Relaxed structures: CaIrB

In CaIrB, every Ir atom was replaced by Cu or Au. Each began in the structure of CaIrB, and the atoms and the lattice relaxed within its symmetry.

CaIrB (P-6m2), relaxed in PBEsol (our DFT code):
{"group": "P-6m2", "cell": {"a": 3.563, "c": 4.489}, "sites": [["B", "1f", "2/3", "1/3", 0.5], ["Ca", "1a", 0, 0, 0], ["Ir", "1d", "1/3", "2/3", 0.5]]}

CaIrB (P-6m2), relaxed in rVV10 (VASP):
{"group": "P-6m2", "cell": {"a": 3.623, "c": 4.55}, "sites": [["B", "1f", "2/3", "1/3", 0.5], ["Ca", "1a", 0, 0, 0], ["Ir", "1d", "1/3", "2/3", 0.5]]}

CaIrB (P-6m2), relaxed in N12 (VASP):
{"group": "P-6m2", "cell": {"a": 3.56, "c": 4.466}, "sites": [["B", "1f", "2/3", "1/3", 0.5], ["Ca", "1a", 0, 0, 0], ["Ir", "1d", "1/3", "2/3", 0.5]]}

CaIrB (P-6m2), relaxed in r2SCAN+rVV10 (VASP):
{"group": "P-6m2", "cell": {"a": 3.584, "c": 4.51}, "sites": [["B", "1f", "2/3", "1/3", 0.5], ["Ca", "1a", 0, 0, 0], ["Ir", "1d", "1/3", "2/3", 0.5]]}

CaIrB (P-6m2), relaxed in LDA (SIESTA):
{"group": "P-6m2", "cell": {"a": 3.538, "c": 4.448}, "sites": [["B", "1f", "2/3", "1/3", 0.5], ["Ca", "1a", 0, 0, 0], ["Ir", "1d", "1/3", "2/3", 0.5]]}

CaCuB (P-6m2), relaxed in PBEsol (our DFT code):
{"group": "P-6m2", "cell": {"a": 3.59, "c": 4.2}, "sites": [["B", "1f", "2/3", "1/3", 0.5], ["Ca", "1a", 0, 0, 0], ["Cu", "1d", "1/3", "2/3", 0.5]]}

CaCuB (P-6m2), relaxed in rVV10 (VASP):
{"group": "P-6m2", "cell": {"a": 3.673, "c": 4.182}, "sites": [["B", "1f", "2/3", "1/3", 0.5], ["Ca", "1a", 0, 0, 0], ["Cu", "1d", "1/3", "2/3", 0.5]]}

CaCuB (P-6m2), relaxed in N12 (VASP) (doubtful: it relaxed to a cell whose proportions differ from the given one's by over 8%):
{"group": "P-6m2", "cell": {"a": 3.671, "c": 3.966}, "sites": [["B", "1f", "2/3", "1/3", 0.5], ["Ca", "1a", 0, 0, 0], ["Cu", "1d", "1/3", "2/3", 0.5]]}

CaCuB (P-6m2), relaxed in r2SCAN+rVV10 (VASP):
{"group": "P-6m2", "cell": {"a": 3.608, "c": 4.247}, "sites": [["B", "1f", "2/3", "1/3", 0.5], ["Ca", "1a", 0, 0, 0], ["Cu", "1d", "1/3", "2/3", 0.5]]}

CaCuB (P-6m2), relaxed in LDA (SIESTA):
{"group": "P-6m2", "cell": {"a": 3.557, "c": 4.148}, "sites": [["B", "1f", "2/3", "1/3", 0.5], ["Ca", "1a", 0, 0, 0], ["Cu", "1d", "1/3", "2/3", 0.5]]}

CaAuB (P-6m2), relaxed in PBEsol (our DFT code):
{"group": "P-6m2", "cell": {"a": 3.798, "c": 4.262}, "sites": [["Au", "1d", "1/3", "2/3", 0.5], ["B", "1f", "2/3", "1/3", 0.5], ["Ca", "1a", 0, 0, 0]]}

CaAuB (P-6m2), relaxed in rVV10 (VASP):
{"group": "P-6m2", "cell": {"a": 3.893, "c": 4.251}, "sites": [["Au", "1d", "1/3", "2/3", 0.5], ["B", "1f", "2/3", "1/3", 0.5], ["Ca", "1a", 0, 0, 0]]}

CaAuB (P-6m2), relaxed in N12 (VASP):
{"group": "P-6m2", "cell": {"a": 3.832, "c": 4.162}, "sites": [["Au", "1d", "1/3", "2/3", 0.5], ["B", "1f", "2/3", "1/3", 0.5], ["Ca", "1a", 0, 0, 0]]}

CaAuB (P-6m2), relaxed in r2SCAN+rVV10 (VASP):
{"group": "P-6m2", "cell": {"a": 3.832, "c": 4.246}, "sites": [["Au", "1d", "1/3", "2/3", 0.5], ["B", "1f", "2/3", "1/3", 0.5], ["Ca", "1a", 0, 0, 0]]}

CaAuB (P-6m2), relaxed in LDA (SIESTA):
{"group": "P-6m2", "cell": {"a": 3.777, "c": 4.203}, "sites": [["Au", "1d", "1/3", "2/3", 0.5], ["B", "1f", "2/3", "1/3", 0.5], ["Ca", "1a", 0, 0, 0]]}

CaAuB (P-6m2), held on the lattice of CaIrB, relaxed in r2SCAN (our DFT code):
{"group": "P-6m2", "cell": {"a": 3.579, "c": 4.531}, "sites": [["Au", "1d", "1/3", "2/3", 0.5], ["B", "1f", "2/3", "1/3", 0.5], ["Ca", "1a", 0, 0, 0]]}

CaAuB (P-6m2), held on the lattice of CaIrB, relaxed in PBEsol (our DFT code):
{"group": "P-6m2", "cell": {"a": 3.563, "c": 4.49}, "sites": [["Au", "1d", "1/3", "2/3", 0.5], ["B", "1f", "2/3", "1/3", 0.5], ["Ca", "1a", 0, 0, 0]]}

CaAuB (P-6m2), held on the lattice of CaIrB, relaxed in rVV10 (VASP):
{"group": "P-6m2", "cell": {"a": 3.623, "c": 4.55}, "sites": [["Au", "1d", "1/3", "2/3", 0.5], ["B", "1f", "2/3", "1/3", 0.5], ["Ca", "1a", 0, 0, 0]]}

CaAuB (P-6m2), held on the lattice of CaIrB, relaxed in N12 (VASP):
{"group": "P-6m2", "cell": {"a": 3.559, "c": 4.466}, "sites": [["Au", "1d", "1/3", "2/3", 0.5], ["B", "1f", "2/3", "1/3", 0.5], ["Ca", "1a", 0, 0, 0]]}

CaAuB (P-6m2), held on the lattice of CaIrB, relaxed in r2SCAN+rVV10 (VASP):
{"group": "P-6m2", "cell": {"a": 3.584, "c": 4.51}, "sites": [["Au", "1d", "1/3", "2/3", 0.5], ["B", "1f", "2/3", "1/3", 0.5], ["Ca", "1a", 0, 0, 0]]}

CaAuB (P-6m2), held on the lattice of CaIrB, relaxed in LDA (SIESTA):
{"group": "P-6m2", "cell": {"a": 3.538, "c": 4.448}, "sites": [["Au", "1d", "1/3", "2/3", 0.5], ["B", "1f", "2/3", "1/3", 0.5], ["Ca", "1a", 0, 0, 0]]}
